Crystal record: CaCu2PbSe4 (I-4)

This crystal was modelled from CaCu2SnSe4 (I-4; itself made from Cu2ZnSnS4 by substitution) by replacing Sn by Pb.

Method
The geometry is from PBEsol (VASP, 500 eV cutoff) under symmetry constraints. Values from the machine-learned potential MACE-MPA-0 follow a separate relaxation.

Computing times, on virtual CPUs of a shared server
Method | k-points | One run
PBEsol (VASP) | 9×9×9 | 2.7 min on 8 CPUs
SCAN (VASP) | 9×9×9 | 11 min on 12 CPUs
MACE-MPA-0 | n/a | under 1 s on 1 CPU
One run is the wall time to compute the 8-atom cell from scratch, at fixed geometry with those k-points, plus any analysis of its bands, orbitals and charges, which differs between methods.

The density of states is a broadened average over interpolated bands, and can be 20% or more from the value at the Fermi level itself. The orbitals' densities at the program's own Fermi level add up to more than the PBEsol density of states. Two such values in three are over 10% too low, and some by half.

Structure
The crystal is tetragonal (I-4). Its primitive cell in fractional coordinates:
a, b, c = 7.304, 7.304, 7.304 Å; α, β, γ = 132.18°, 132.18°, 69.95°
Ca 0.25 0.75 0.5
Cu 0 0 0
Cu 0.75 0.25 0.5
Se 0.6839 0.1334 0.0626
Se 0.0708 0.6213 0.9374
Se 0.8666 0.9292 0.5505
Se 0.3787 0.3161 0.4495
Pb 0.5 0.5 0

Stability
At 0 K, MACE-MPA-0 finds no imaginary vibration in a supercell of 64 atoms.

Properties
Property | PBEsol | MACE-MPA-0
Formation energy (eV/atom) | −0.521 | −0.558
Volume per atom (Å³) | 26.23 | 27.58
Bulk modulus (GPa) | n/a | 42
Density of states at E_F (states/eV per atom) | 0.35 | n/a

It has no band gap in PBEsol, and the states at the Fermi level are mainly Se p and Cu d.